Computed properties of Ti2V2Si3Ge (Pmm2)

The starting structure is that of TiSi (Pmm2), with 1/2 of the Ti replaced by V and 1/4 of the Si replaced by Ge in one ordered arrangement.

How was it computed?
PBEsol: plane-wave DFT (Quantum ESPRESSO), gave the structure
PET-MAD-S 1.6: machine-learned potential, relaxed for itself
rSCAN: meta-GGA DFT (GPAW), at the PBEsol geometry

Computing times, on virtual CPUs of a shared server
Method | k-points | One run
PBEsol (Quantum ESPRESSO) | 9×11×5 | 2.3 min on 8 CPUs
rSCAN (GPAW) | 9×11×5 | not given
PET-MAD-S 1.6 | n/a | under 1 s on 1 CPU
One run is the wall time to compute the 8-atom cell from scratch, at fixed geometry with those k-points, plus any analysis of its bands, orbitals and charges, which differs between methods.

The density of states is a broadened average over interpolated bands, and can be 20% or more from the value at the Fermi level itself.

Where are the atoms?
{"space_group": "Pmm2 (No. 25)", "abc_angstrom": [3.463, 4.276, 7.41], "angles": [90, 90, 90], "sites": [["Si", "1a", 0, 0, 0.7406], ["Si", "1a", 0, 0, 0.2602], ["Si", "1d", 0.5, 0.5, 0.7414], ["Ti", "1c", 0.5, 0, 0.9998], ["Ti", "1b", 0, 0.5, 0.9915], ["V", "1b", 0, 0.5, 0.5084], ["V", "1c", 0.5, 0, 0.4995], ["Ge", "1d", 0.5, 0.5, 0.2585]]}

What is known of its stability?
At 0 K, PET-MAD-S 1.6 finds no imaginary vibration in a supercell of 64 atoms.

What does the calculation predict?
Formation energy (eV/atom): PBEsol gives −0.442, PET-MAD-S 1.6 gives −0.358
Volume per atom (Å³): PBEsol gives 13.72, PET-MAD-S 1.6 gives 14.24
Bulk modulus (GPa): PET-MAD-S 1.6 gives 130
Density of states at E_F (states/eV per atom): PBEsol gives 0.65, rSCAN gives 0.58

It has no band gap in PBEsol, and the states at the Fermi level are mainly V d and Ti d.